Relaxed structures: MgYAuGa

In MgYAuGa, every Mg atom was replaced by Li, Cd or Hg. Each began in the structure of MgYAuGa, and the atoms and the lattice relaxed within its symmetry.

MgYAuGa (F-43m), relaxed in WC (GPAW):
{"group": "F-43m", "cell": {"a": 6.83}, "sites": [["Au", "4c", 0.25, 0.25, 0.25], ["Ga", "4d", 0.25, 0.25, 0.75], ["Mg", "4b", 0, 0, 0.5], ["Y", "4a", 0, 0, 0]]}

MgYAuGa (F-43m), relaxed in rSCAN (VASP):
{"group": "F-43m", "cell": {"a": 6.876}, "sites": [["Au", "4c", 0.25, 0.25, 0.25], ["Ga", "4d", 0.25, 0.25, 0.75], ["Mg", "4b", 0, 0, 0.5], ["Y", "4a", 0, 0, 0]]}

LiYAuGa (F-43m), unstable to distortion according to a learned potential, relaxed in r2SCAN (our DFT code):
{"group": "F-43m", "cell": {"a": 6.794}, "sites": [["Au", "4c", 0.25, 0.25, 0.25], ["Ga", "4d", 0.25, 0.25, 0.75], ["Li", "4b", 0, 0, 0.5], ["Y", "4a", 0, 0, 0]]}

LiYAuGa (F-43m), unstable to distortion according to a learned potential, relaxed in PBEsol (VASP):
{"group": "F-43m", "cell": {"a": 6.721}, "sites": [["Au", "4c", 0.25, 0.25, 0.25], ["Ga", "4d", 0.25, 0.25, 0.75], ["Li", "4b", 0, 0, 0.5], ["Y", "4a", 0, 0, 0]]}

LiYAuGa (F-43m), unstable to distortion according to a learned potential, relaxed in rSCAN (VASP):
{"group": "F-43m", "cell": {"a": 6.796}, "sites": [["Au", "4c", 0.25, 0.25, 0.25], ["Ga", "4d", 0.25, 0.25, 0.75], ["Li", "4b", 0, 0, 0.5], ["Y", "4a", 0, 0, 0]]}

LiYAuGa (F-43m), unstable to distortion according to a learned potential, relaxed in HSE06 (our DFT code):
{"group": "F-43m", "cell": {"a": 6.808}, "sites": [["Au", "4c", 0.25, 0.25, 0.25], ["Ga", "4d", 0.25, 0.25, 0.75], ["Li", "4b", 0, 0, 0.5], ["Y", "4a", 0, 0, 0]]}

LiYAuGa (F-43m), unstable to distortion according to a learned potential, relaxed in WC (SIESTA):
{"group": "F-43m", "cell": {"a": 6.723}, "sites": [["Au", "4c", 0.25, 0.25, 0.25], ["Ga", "4d", 0.25, 0.25, 0.75], ["Li", "4b", 0, 0, 0.5], ["Y", "4a", 0, 0, 0]]}

CdYAuGa (F-43m), relaxed in PBEsol (VASP):
{"group": "F-43m", "cell": {"a": 6.827}, "sites": [["Au", "4d", 0.25, 0.25, 0.75], ["Cd", "4b", 0, 0, 0.5], ["Ga", "4c", 0.25, 0.25, 0.25], ["Y", "4a", 0, 0, 0]]}

CdYAuGa (F-43m), relaxed in rSCAN (VASP):
{"group": "F-43m", "cell": {"a": 6.904}, "sites": [["Au", "4c", 0.25, 0.25, 0.25], ["Cd", "4b", 0, 0, 0.5], ["Ga", "4d", 0.25, 0.25, 0.75], ["Y", "4a", 0, 0, 0]]}

CdYAuGa (F-43m), relaxed in HSE06 (our DFT code):
{"group": "F-43m", "cell": {"a": 6.916}, "sites": [["Au", "4d", 0.25, 0.25, 0.75], ["Cd", "4b", 0, 0, 0.5], ["Ga", "4c", 0.25, 0.25, 0.25], ["Y", "4a", 0, 0, 0]]}

CdYAuGa (F-43m), relaxed in WC (SIESTA):
{"group": "F-43m", "cell": {"a": 6.828}, "sites": [["Au", "4c", 0.25, 0.25, 0.25], ["Cd", "4b", 0, 0, 0.5], ["Ga", "4d", 0.25, 0.25, 0.75], ["Y", "4a", 0, 0, 0]]}

HgYAuGa (F-43m), unstable to distortion according to a learned potential, relaxed in PBEsol (VASP):
{"group": "F-43m", "cell": {"a": 6.844}, "sites": [["Au", "4c", 0.25, 0.25, 0.25], ["Ga", "4d", 0.25, 0.25, 0.75], ["Hg", "4b", 0, 0, 0.5], ["Y", "4a", 0, 0, 0]]}

HgYAuGa (F-43m), unstable to distortion according to a learned potential, relaxed in WC (GPAW):
{"group": "F-43m", "cell": {"a": 6.861}, "sites": [["Au", "4d", 0.25, 0.25, 0.75], ["Ga", "4c", 0.25, 0.25, 0.25], ["Hg", "4b", 0, 0, 0.5], ["Y", "4a", 0, 0, 0]]}

HgYAuGa (F-43m), unstable to distortion according to a learned potential, relaxed in rSCAN (VASP):
{"group": "F-43m", "cell": {"a": 6.923}, "sites": [["Au", "4d", 0.25, 0.25, 0.75], ["Ga", "4c", 0.25, 0.25, 0.25], ["Hg", "4b", 0, 0, 0.5], ["Y", "4a", 0, 0, 0]]}

HgYAuGa (F-43m), unstable to distortion according to a learned potential, relaxed in HSE06 (our DFT code):
{"group": "F-43m", "cell": {"a": 6.923}, "sites": [["Au", "4d", 0.25, 0.25, 0.75], ["Ga", "4c", 0.25, 0.25, 0.25], ["Hg", "4b", 0, 0, 0.5], ["Y", "4a", 0, 0, 0]]}

HgYAuGa (F-43m), held on the lattice of MgYAuGa, relaxed in r2SCAN (our DFT code):
{"group": "F-43m", "cell": {"a": 6.879}, "sites": [["Au", "4d", 0.25, 0.25, 0.75], ["Ga", "4c", 0.25, 0.25, 0.25], ["Hg", "4b", 0, 0, 0.5], ["Y", "4a", 0, 0, 0]]}

HgYAuGa (F-43m), held on the lattice of MgYAuGa, relaxed in PBEsol (VASP):
{"group": "F-43m", "cell": {"a": 6.818}, "sites": [["Au", "4d", 0.25, 0.25, 0.75], ["Ga", "4c", 0.25, 0.25, 0.25], ["Hg", "4b", 0, 0, 0.5], ["Y", "4a", 0, 0, 0]]}

HgYAuGa (F-43m), held on the lattice of MgYAuGa, relaxed in rSCAN (VASP):
{"group": "F-43m", "cell": {"a": 6.877}, "sites": [["Au", "4c", 0.25, 0.25, 0.25], ["Ga", "4d", 0.25, 0.25, 0.75], ["Hg", "4b", 0, 0, 0.5], ["Y", "4a", 0, 0, 0]]}

HgYAuGa (F-43m), held on the lattice of MgYAuGa, relaxed in HSE06 (our DFT code):
{"group": "F-43m", "cell": {"a": 6.895}, "sites": [["Au", "4d", 0.25, 0.25, 0.75], ["Ga", "4c", 0.25, 0.25, 0.25], ["Hg", "4b", 0, 0, 0.5], ["Y", "4a", 0, 0, 0]]}

HgYAuGa (F-43m), held on the lattice of MgYAuGa, relaxed in WC (SIESTA):
{"group": "F-43m", "cell": {"a": 6.826}, "sites": [["Au", "4c", 0.25, 0.25, 0.25], ["Ga", "4d", 0.25, 0.25, 0.75], ["Hg", "4b", 0, 0, 0.5], ["Y", "4a", 0, 0, 0]]}
